Crystal record: BaCaZrTiO6 (F-43m)

BaCaZrTiO6 was modelled from Ba2ZrTiO6 (Fm-3m; itself made from BaTiO3 by substitution) by replacing 50% of the Ba by Pb in an ordered pattern, then replacing Pb by Ca.

Method
We optimised the atoms and lattice with plane-wave PBEsol in GPAW, keeping the symmetry. We then ran the hybrid HSE06 (VASP) on the result. For comparison we relaxed it with PBE+U (VASP; U = 3 eV on Ti d) and local-orbital PBEsol+U (SIESTA; U = 3.5 eV on Ti 3d).

Computing times, on virtual CPUs of a shared server
Method | k-points | One run
PBEsol (GPAW) | 6×6×6 | 4.7 min on 2 CPUs
PBE+U (VASP) | 6×6×6 | not given
PBEsol+U (SIESTA) | 6×6×6 | not given
rSCAN (VASP) | 6×6×6 | not given
HSE06 (VASP) | 3×3×3 | not given
One run is the wall time to compute the 10-atom cell from scratch, at fixed geometry with those k-points, plus any analysis of its bands, orbitals and charges, which differs between methods.

A machine-learned potential finds that this structure, once disturbed, distorts and gains at least 28 meV per atom.

Properties
Band gap (eV): PBEsol gives 2.40, HSE06 gives 3.91, PBE+U gives 2.59, PBEsol+U gives 2.64
Formation energy (eV/atom): PBEsol gives −3.223
Volume per atom (Å³): PBEsol gives 13.05, PBE+U gives 13.62, PBEsol+U gives 13.19
Harmonic-mean electron mass (m_e): PBEsol gives 0.574, PBE+U gives 0.624

In PBEsol the gap is direct; the valence edge is mainly O p; the conduction edge is mainly Ti d and Zr d.

Stability
At 0 K, the machine-learned potential MACE-MPA-0 finds it unstable, with imaginary vibration at the zone centre (down to 160i cm⁻¹).

Structure
The crystal is cubic (F-43m). Its primitive cell in extended XYZ format, in Å:
10
Lattice="-2.8467 -2.8467 4.0258 0 -5.6933 0 2.8467 -2.8467 4.0258" pbc="T T T"
O -1.462 -4.231 4.026
O 0 -5.693 1.958
O 1.462 -4.231 4.026
O 1.462 -7.156 4.026
O 0 -5.693 6.094
O -1.462 -7.156 4.026
Ti 0 0 0
Zr 0 -5.693 4.026
Ca 0 -2.847 2.013
Ba 0 -8.54 6.039

Zr has 6 O at 2.07 Å; Ti has 6 O at 1.96 Å.